Relaxed structures: TiNb2N3

Films of TiNb2N3 with (010) faces were cut to different thicknesses. Each has the bulk's composition, and bare surfaces. Indices refer to the conventional cell of the ordered crystal (Cmcm). On the hexagonal axes of the simpler crystal in which Ti and Nb aren't told apart, (010) is of the type {10-10}. The in-plane lattice was held at the bulk's, and all atoms relaxed.

TiNb2N3 (Cmcm), relaxed in PBEsol:
{"group": "Cmcm", "cell": {"a": 2.948, "b": 15.292, "c": 5.366}, "sites": [["N", "4a", 0, 0, 0], ["N", "8f", 0, 0.3344, 0.0006], ["Nb", "4c", 0, 0.1088, 0.25], ["Nb", "4c", 0, 0.2219, 0.75], ["Ti", "4c", 0, 0.4456, 0.25]]}

The (010) surface of TiNb2N3 (Cmcm), 7.6 Å film, relaxed in r2SCAN:
12
Lattice="5.4223 0 0 0 2.9625 0 0 0 19.7878" pbc="T T F"
Nb 4.067 1.481 6.728
N 2.724 0 7.348
N 5.409 0 7.348
Nb 1.356 1.481 8.149
Ti 4.067 0 9.152
N 0 1.481 9.894
N 2.711 1.481 9.894
Ti 1.356 0 10.636
Nb 4.067 1.481 11.639
N 0.013 0 12.44
N 2.698 0 12.44
Nb 1.356 1.481 13.06

The (010) surface of TiNb2N3 (Cmcm), 7.6 Å film, relaxed in PBEsol:
12
Lattice="5.3656 0 0 0 2.9476 0 0 0 19.7878" pbc="T T F"
Nb 4.024 1.474 6.74
N 2.692 0 7.362
N 5.356 0 7.362
Nb 1.341 1.474 8.161
Ti 4.024 0 9.142
N 0 1.474 9.894
N 2.683 1.474 9.894
Ti 1.341 0 10.646
Nb 4.024 1.474 11.626
N 0.009 0 12.426
N 2.674 0 12.426
Nb 1.341 1.474 13.048

The (010) surface of TiNb2N3 (Cmcm), 15.3 Å film, relaxed in r2SCAN:
24
Lattice="5.4223 0 0 0 2.9625 0 0 0 27.4337" pbc="T T F"
Nb 4.067 1.481 6.711
N 2.719 0 7.322
N 5.414 0 7.322
Nb 1.356 1.481 8.157
Ti 4.067 0 9.104
N 0.008 1.481 9.87
N 2.703 1.481 9.87
Ti 1.356 0 10.681
Nb 4.067 1.481 11.572
N 0.005 0 12.423
N 2.707 0 12.423
Nb 1.356 1.481 13.276
Nb 4.067 0 14.158
N 2.716 1.481 15.011
N 5.418 1.481 15.011
Nb 1.356 0 15.862
Ti 4.067 1.481 16.753
N 2.72 0 17.564
N 5.414 0 17.564
Ti 1.356 1.481 18.33
Nb 4.067 0 19.277
N 0.008 1.481 20.111
N 2.703 1.481 20.111
Nb 1.356 0 20.723

The (010) surface of TiNb2N3 (Cmcm), 15.3 Å film, relaxed in PBEsol:
24
Lattice="5.3656 0 0 0 2.9476 0 0 0 27.4337" pbc="T T F"
Nb 4.024 1.474 6.743
N 2.687 0 7.357
N 5.362 0 7.357
Nb 1.341 1.474 8.183
Ti 4.024 0 9.12
N 0.008 1.474 9.892
N 2.674 1.474 9.892
Ti 1.341 0 10.701
Nb 4.024 1.474 11.58
N 0.005 0 12.427
N 2.678 0 12.427
Nb 1.341 1.474 13.276
Nb 4.024 0 14.158
N 2.688 1.474 15.006
N 5.36 1.474 15.006
Nb 1.341 0 15.854
Ti 4.024 1.474 16.733
N 2.691 0 17.542
N 5.357 0 17.542
Ti 1.341 1.474 18.314
Nb 4.024 0 19.251
N 0.004 1.474 20.077
N 2.679 1.474 20.077
Nb 1.341 0 20.69

The (010) surface of TiNb2N3 (Cmcm), 22.9 Å film, relaxed in r2SCAN:
36
Lattice="5.4223 0 0 0 2.9625 0 0 0 35.0796" pbc="T T F"
Nb 4.067 1.481 6.695
N 2.719 0 7.304
N 5.415 0 7.304
Nb 1.356 1.481 8.139
Ti 4.067 0 9.087
N 0.009 1.481 9.852
N 2.702 1.481 9.852
Ti 1.356 0 10.662
Nb 4.067 1.481 11.551
N 0.005 0 12.405
N 2.706 0 12.405
Nb 1.356 1.481 13.264
Nb 4.067 0 14.135
N 2.714 1.481 14.993
N 5.419 1.481 14.993
Nb 1.356 0 15.863
Ti 4.067 1.481 16.713
N 0 0 17.54
N 2.711 0 17.54
Ti 1.356 1.481 18.367
Nb 4.067 0 19.217
N 0.003 1.481 20.087
N 2.708 1.481 20.087
Nb 1.356 0 20.944
Nb 4.067 1.481 21.816
N 2.716 0 22.675
N 5.417 0 22.675
Nb 1.356 1.481 23.529
Ti 4.067 0 24.418
N 2.721 1.481 25.228
N 5.413 1.481 25.228
Ti 1.356 0 25.993
Nb 4.067 1.481 26.94
N 0.008 0 27.776
N 2.703 0 27.776
Nb 1.356 1.481 28.385

The (010) surface of TiNb2N3 (Cmcm), 22.9 Å film, relaxed in PBEsol:
36
Lattice="5.3656 0 0 0 2.9476 0 0 0 35.0796" pbc="T T F"
Nb 4.024 1.474 6.743
N 2.687 0 7.356
N 5.362 0 7.356
Nb 1.341 1.474 8.183
Ti 4.024 0 9.119
N 0.009 1.474 9.892
N 2.674 1.474 9.892
Ti 1.341 0 10.702
Nb 4.024 1.474 11.577
N 0.006 0 12.427
N 2.677 0 12.427
Nb 1.341 1.474 13.282
Nb 4.024 0 14.153
N 2.686 1.474 15.007
N 5.363 1.474 15.007
Nb 1.341 0 15.871
Ti 4.024 1.474 16.712
N 0 0 17.54
N 2.683 0 17.54
Ti 1.341 1.474 18.368
Nb 4.024 0 19.208
N 0.003 1.474 20.072
N 2.68 1.474 20.072
Nb 1.341 0 20.927
Nb 4.024 1.474 21.798
N 2.688 0 22.652
N 5.36 0 22.652
Nb 1.341 1.474 23.503
Ti 4.024 0 24.378
N 2.692 1.474 25.188
N 5.357 1.474 25.188
Ti 1.341 0 25.96
Nb 4.024 1.474 26.897
N 0.004 0 27.724
N 2.679 0 27.724
Nb 1.341 1.474 28.336
